Relaxed structures: Ti4Mn3Fe

The Mn and Fe atoms of Ti4Mn3Fe were arranged in different patterns on the sites that they share. All patterns used one cell of 16 atoms with 8 of these sites, and the atoms and the lattice relaxed.

Ti4Mn3Fe (I4/mmm), I4/mmm order with 50% unlike pairs, relaxed in PBEsol (VASP):
{"group": "I4/mmm", "cell": {"a": 4.146, "c": 23.431}, "sites": [["Fe", "4e", 0, 0, 0.1251], ["Mn", "2a", 0, 0, 0], ["Mn", "2b", 0, 0, 0.5], ["Mn", "4e", 0, 0, 0.2506], ["Mn", "4e", 0, 0, 0.3752], ["Ti", "8g", 0, 0.5, 0.0626], ["Ti", "8g", 0, 0.5, 0.1874]]}

Ti4Mn3Fe (I4/mmm), I4/mmm order with 42% unlike pairs, relaxed in r2SCAN (VASP):
{"group": "I4/mmm", "cell": {"a": 4.184, "c": 23.635}, "sites": [["Fe", "4e", 0, 0, 0.0621], ["Mn", "4e", 0, 0, 0.1876], ["Mn", "4e", 0, 0, 0.3132], ["Mn", "4e", 0, 0, 0.438], ["Ti", "4c", 0, 0.5, 0], ["Ti", "4d", 0, 0.5, 0.25], ["Ti", "8g", 0, 0.5, 0.1245]]}

Ti4Mn3Fe (I4/mmm), I4/mmm order with 42% unlike pairs, relaxed in PBEsol (VASP):
{"group": "I4/mmm", "cell": {"a": 4.147, "c": 23.423}, "sites": [["Fe", "4e", 0, 0, 0.0622], ["Mn", "4e", 0, 0, 0.1877], ["Mn", "4e", 0, 0, 0.3132], ["Mn", "4e", 0, 0, 0.4379], ["Ti", "4c", 0, 0.5, 0], ["Ti", "4d", 0, 0.5, 0.25], ["Ti", "8g", 0, 0.5, 0.1246]]}
